Trigonal Cs3SbAsI9 from first principles

Cs3SbAsI9 was modelled from Cs3Sb2I9 (P-3m1) by replacing 50% of the Sb by As in an ordered pattern.

r2SCAN: meta-GGA DFT (VASP), gave the structure
HSE06@PBE: hybrid DFT (GPAW), at the r2SCAN geometry
PBE: plane-wave DFT (GPAW), relaxed for itself

Computing times, on virtual CPUs of a shared server
Method | k-points | One run
r2SCAN (VASP) | 4×4×3 | not given
r2SCAN (GPAW) | 4×4×3 | 22 min on 8 CPUs
PBE (GPAW) | 4×4×3 | 3.7 min on 4 CPUs
LAK (VASP) | 4×4×3 | not given
HSE06@PBE (GPAW) | 2×2×2 | 78 s on 6 CPUs
One run is the wall time to compute the 14-atom cell from scratch, at fixed geometry with those k-points, plus any analysis of its bands, orbitals and charges, which differs between methods.

Spin-orbit coupling is left out of the properties listed below, though the crystal holds I. The formation energy's elemental references include the I2 molecule. In r2SCAN, the valence edge lies off the points of symmetry and was only roughly located, which at times puts the hole mass 10% or more off.

{"space_group": "P3m1 (No. 156)", "abc_angstrom": [8.435, 8.435, 10.342], "angles": [90, 90, 120], "sites": [["As", "1c", 0.6667, 0.3333, 0.1924], ["Sb", "1b", 0.3333, 0.6667, 0.8185], ["I", "3d", 0.5028, 0.0055, 0.0035], ["I", "3d", 0.1674, 0.3348, 0.663], ["I", "3d", 0.35, 0.175, 0.3305], ["Cs", "1a", 0, 0, 0.9943], ["Cs", "1c", 0.6667, 0.3333, 0.6778], ["Cs", "1b", 0.3333, 0.6667, 0.3262]]}

At 0 K, the machine-learned potential PET-OMat-S finds a vibration that is very soft or unstable.

Band gap (eV): r2SCAN gives 1.63, HSE06@PBE gives 1.98, PBE gives 1.56
Formation energy (eV/atom): r2SCAN gives −1.140, PBE gives −1.009
Volume per atom (Å³): r2SCAN gives 45.52, PBE gives 47.52
Harmonic-mean electron mass (m_e): r2SCAN gives 0.289, PBE gives 0.307
Harmonic-mean hole mass (m_e): r2SCAN gives 1.13

In r2SCAN the gap is nearly direct; the valence edge is mainly I p; the conduction edge is mainly As p, I p and Sb p.